Relaxed structures: WP2

Biaxial strain was applied to WP2 in the (001) plane. Positive strain is tensile. The atoms and the rest of the lattice relaxed, so that the only stress is the imposed one.

WP2 (Cmc21), relaxed in MS-B86bl (VASP):
{"group": "Cmc2_1", "cell": {"a": 3.169, "b": 11.155, "c": 4.968}, "sites": [["P", "4a", 0, 0.2983, 0.3005], ["P", "4a", 0, 0.43, 0.6165], ["W", "4a", 0, 0.0931, 0.5]]}

WP2 (Cmc21), -2% biaxial strain in the (001) plane, relaxed in r2SCAN (our DFT code):
{"group": "Cmc2_1", "cell": {"a": 3.118, "b": 10.949, "c": 5.059}, "sites": [["P", "4a", 0, 0.2995, 0.3006], ["P", "4a", 0, 0.4299, 0.6183], ["W", "4a", 0, 0.0936, 0.4981]]}

WP2 (Cmc21), -2% biaxial strain in the (001) plane, relaxed in PBEsol (our DFT code):
{"group": "Cmc2_1", "cell": {"a": 3.086, "b": 10.911, "c": 5.031}, "sites": [["P", "4a", 0, 0.2974, 0.2994], ["P", "4a", 0, 0.4288, 0.6185], ["W", "4a", 0, 0.0933, 0.4991]]}

WP2 (Cmc21), -2% biaxial strain in the (001) plane, relaxed in r2SCAN+SOC (our DFT code):
{"group": "Cmc2_1", "cell": {"a": 3.118, "b": 10.95, "c": 5.058}, "sites": [["P", "4a", 0, 0.2995, 0.6994], ["P", "4a", 0, 0.4299, 0.3816], ["W", "4a", 0, 0.0936, 0.5019]]}

WP2 (Cmc21), -2% biaxial strain in the (001) plane, relaxed in MS-B86bl (VASP):
{"group": "Cmc2_1", "cell": {"a": 3.105, "b": 10.932, "c": 5.039}, "sites": [["P", "4a", 0, 0.2984, 0.3005], ["P", "4a", 0, 0.429, 0.6176], ["W", "4a", 0, 0.0933, 0.4989]]}

WP2 (Cmc21), -2% biaxial strain in the (001) plane, relaxed in HSE06 (our DFT code):
{"group": "Cmc2_1", "cell": {"a": 3.097, "b": 10.907, "c": 5.027}, "sites": [["P", "4a", 0, 0.2986, 0.3001], ["P", "4a", 0, 0.4294, 0.6179], ["W", "4a", 0, 0.0933, 0.4989]]}

WP2 (Cmc21), -2% biaxial strain in the (001) plane, relaxed in HISS (our DFT code):
{"group": "Cmc2_1", "cell": {"a": 3.093, "b": 10.863, "c": 5.005}, "sites": [["P", "4a", 0, 0.2993, 0.6995], ["P", "4a", 0, 0.4295, 0.3823], ["W", "4a", 0, 0.0931, 0.5012]]}

WP2 (Cmc21), -1% biaxial strain in the (001) plane, relaxed in r2SCAN (our DFT code):
{"group": "Cmc2_1", "cell": {"a": 3.15, "b": 11.061, "c": 5.024}, "sites": [["P", "4a", 0, 0.2994, 0.3006], ["P", "4a", 0, 0.4304, 0.6178], ["W", "4a", 0, 0.0935, 0.4986]]}

WP2 (Cmc21), -1% biaxial strain in the (001) plane, relaxed in PBEsol (our DFT code):
{"group": "Cmc2_1", "cell": {"a": 3.117, "b": 11.023, "c": 4.992}, "sites": [["P", "4a", 0, 0.2972, 0.7005], ["P", "4a", 0, 0.4294, 0.3822], ["W", "4a", 0, 0.0932, 0.5002]]}

WP2 (Cmc21), -1% biaxial strain in the (001) plane, relaxed in r2SCAN+SOC (our DFT code):
{"group": "Cmc2_1", "cell": {"a": 3.15, "b": 11.062, "c": 5.022}, "sites": [["P", "4a", 0, 0.2994, 0.6995], ["P", "4a", 0, 0.4304, 0.3821], ["W", "4a", 0, 0.0935, 0.5014]]}

WP2 (Cmc21), -1% biaxial strain in the (001) plane, relaxed in MS-B86bl (VASP):
{"group": "Cmc2_1", "cell": {"a": 3.137, "b": 11.043, "c": 5.003}, "sites": [["P", "4a", 0, 0.2983, 0.6995], ["P", "4a", 0, 0.4295, 0.383], ["W", "4a", 0, 0.0932, 0.5005]]}

WP2 (Cmc21), -1% biaxial strain in the (001) plane, relaxed in HSE06 (our DFT code):
{"group": "Cmc2_1", "cell": {"a": 3.128, "b": 11.018, "c": 4.991}, "sites": [["P", "4a", 0, 0.2985, 0.3002], ["P", "4a", 0, 0.4299, 0.6174], ["W", "4a", 0, 0.0933, 0.4994]]}

WP2 (Cmc21), -1% biaxial strain in the (001) plane, relaxed in HISS (our DFT code):
{"group": "Cmc2_1", "cell": {"a": 3.125, "b": 10.974, "c": 4.971}, "sites": [["P", "4a", 0, 0.2992, 0.6994], ["P", "4a", 0, 0.4301, 0.3828], ["W", "4a", 0, 0.0931, 0.5008]]}

WP2 (Cmc21), +1% biaxial strain in the (001) plane, relaxed in r2SCAN (our DFT code):
{"group": "Cmc2_1", "cell": {"a": 3.214, "b": 11.284, "c": 4.959}, "sites": [["P", "4a", 0, 0.2995, 0.6997], ["P", "4a", 0, 0.4312, 0.3828], ["W", "4a", 0, 0.0932, 0.5005]]}

WP2 (Cmc21), +1% biaxial strain in the (001) plane, relaxed in PBEsol (our DFT code):
{"group": "Cmc2_1", "cell": {"a": 3.18, "b": 11.246, "c": 4.918}, "sites": [["P", "4a", 0, 0.2969, 0.7007], ["P", "4a", 0, 0.4303, 0.3832], ["W", "4a", 0, 0.0931, 0.4991]]}

WP2 (Cmc21), +1% biaxial strain in the (001) plane, relaxed in r2SCAN+SOC (our DFT code):
{"group": "Cmc2_1", "cell": {"a": 3.213, "b": 11.285, "c": 4.957}, "sites": [["P", "4a", 0, 0.2995, 0.6997], ["P", "4a", 0, 0.4312, 0.3828], ["W", "4a", 0, 0.0933, 0.5005]]}

WP2 (Cmc21), +1% biaxial strain in the (001) plane, relaxed in MS-B86bl (VASP):
{"group": "Cmc2_1", "cell": {"a": 3.2, "b": 11.266, "c": 4.935}, "sites": [["P", "4a", 0, 0.2983, 0.6996], ["P", "4a", 0, 0.4304, 0.3839], ["W", "4a", 0, 0.093, 0.4995]]}

WP2 (Cmc21), +1% biaxial strain in the (001) plane, relaxed in HSE06 (our DFT code):
{"group": "Cmc2_1", "cell": {"a": 3.191, "b": 11.241, "c": 4.926}, "sites": [["P", "4a", 0, 0.2985, 0.3001], ["P", "4a", 0, 0.4308, 0.6167], ["W", "4a", 0, 0.0932, 0.5002]]}

WP2 (Cmc21), +1% biaxial strain in the (001) plane, relaxed in HISS (our DFT code):
{"group": "Cmc2_1", "cell": {"a": 3.188, "b": 11.196, "c": 4.909}, "sites": [["P", "4a", 0, 0.2994, 0.3005], ["P", "4a", 0, 0.431, 0.6165], ["W", "4a", 0, 0.093, 0.5]]}

WP2 (Cmc21), +2% biaxial strain in the (001) plane, relaxed in r2SCAN (our DFT code):
{"group": "Cmc2_1", "cell": {"a": 3.245, "b": 11.396, "c": 4.928}, "sites": [["P", "4a", 0, 0.2997, 0.3001], ["P", "4a", 0, 0.4315, 0.6171], ["W", "4a", 0, 0.0931, 0.4999]]}

WP2 (Cmc21), +2% biaxial strain in the (001) plane, relaxed in PBEsol (our DFT code):
{"group": "Cmc2_1", "cell": {"a": 3.212, "b": 11.357, "c": 4.885}, "sites": [["P", "4a", 0, 0.2969, 0.2991], ["P", "4a", 0, 0.4307, 0.6165], ["W", "4a", 0, 0.093, 0.5014]]}

WP2 (Cmc21), +2% biaxial strain in the (001) plane, relaxed in r2SCAN+SOC (our DFT code):
{"group": "Cmc2_1", "cell": {"a": 3.245, "b": 11.397, "c": 4.926}, "sites": [["P", "4a", 0, 0.2997, 0.7], ["P", "4a", 0, 0.4314, 0.3829], ["W", "4a", 0, 0.0931, 0.5001]]}

WP2 (Cmc21), +2% biaxial strain in the (001) plane, relaxed in MS-B86bl (VASP):
{"group": "Cmc2_1", "cell": {"a": 3.232, "b": 11.378, "c": 4.904}, "sites": [["P", "4a", 0, 0.2984, 0.6998], ["P", "4a", 0, 0.4308, 0.3841], ["W", "4a", 0, 0.0928, 0.499]]}

WP2 (Cmc21), +2% biaxial strain in the (001) plane, relaxed in HSE06 (our DFT code):
{"group": "Cmc2_1", "cell": {"a": 3.223, "b": 11.352, "c": 4.896}, "sites": [["P", "4a", 0, 0.2986, 0.7001], ["P", "4a", 0, 0.4311, 0.3835], ["W", "4a", 0, 0.0931, 0.4994]]}

WP2 (Cmc21), +2% biaxial strain in the (001) plane, relaxed in HISS (our DFT code):
{"group": "Cmc2_1", "cell": {"a": 3.219, "b": 11.307, "c": 4.881}, "sites": [["P", "4a", 0, 0.2996, 0.6997], ["P", "4a", 0, 0.4314, 0.3836], ["W", "4a", 0, 0.0929, 0.4997]]}

WP2 (Cmc21), +2% biaxial strain in the (001) plane, other dimensions held, relaxed in r2SCAN (our DFT code):
{"group": "Cmc2_1", "cell": {"a": 3.245, "b": 11.396, "c": 4.991}, "sites": [["P", "4a", 0, 0.3006, 0.3004], ["P", "4a", 0, 0.4318, 0.6174], ["W", "4a", 0, 0.0933, 0.4993]]}

WP2 (Cmc21), +2% biaxial strain in the (001) plane, other dimensions held, relaxed in PBEsol (our DFT code):
{"group": "Cmc2_1", "cell": {"a": 3.212, "b": 11.357, "c": 4.954}, "sites": [["P", "4a", 0, 0.298, 0.2995], ["P", "4a", 0, 0.4311, 0.617], ["W", "4a", 0, 0.0932, 0.5004]]}

WP2 (Cmc21), +2% biaxial strain in the (001) plane, other dimensions held, relaxed in r2SCAN+SOC (our DFT code):
{"group": "Cmc2_1", "cell": {"a": 3.245, "b": 11.397, "c": 4.989}, "sites": [["P", "4a", 0, 0.3005, 0.6997], ["P", "4a", 0, 0.4318, 0.3826], ["W", "4a", 0, 0.0933, 0.5007]]}

WP2 (Cmc21), +2% biaxial strain in the (001) plane, other dimensions held, relaxed in MS-B86bl (VASP):
{"group": "Cmc2_1", "cell": {"a": 3.232, "b": 11.378, "c": 4.968}, "sites": [["P", "4a", 0, 0.2994, 0.6994], ["P", "4a", 0, 0.4312, 0.3837], ["W", "4a", 0, 0.093, 0.4998]]}

WP2 (Cmc21), +2% biaxial strain in the (001) plane, other dimensions held, relaxed in HSE06 (our DFT code):
{"group": "Cmc2_1", "cell": {"a": 3.223, "b": 11.352, "c": 4.958}, "sites": [["P", "4a", 0, 0.2995, 0.6997], ["P", "4a", 0, 0.4315, 0.3832], ["W", "4a", 0, 0.0932, 0.5001]]}

WP2 (Cmc21), +2% biaxial strain in the (001) plane, other dimensions held, relaxed in HISS (our DFT code):
{"group": "Cmc2_1", "cell": {"a": 3.219, "b": 11.307, "c": 4.939}, "sites": [["P", "4a", 0, 0.3005, 0.6994], ["P", "4a", 0, 0.4318, 0.3833], ["W", "4a", 0, 0.093, 0.5003]]}
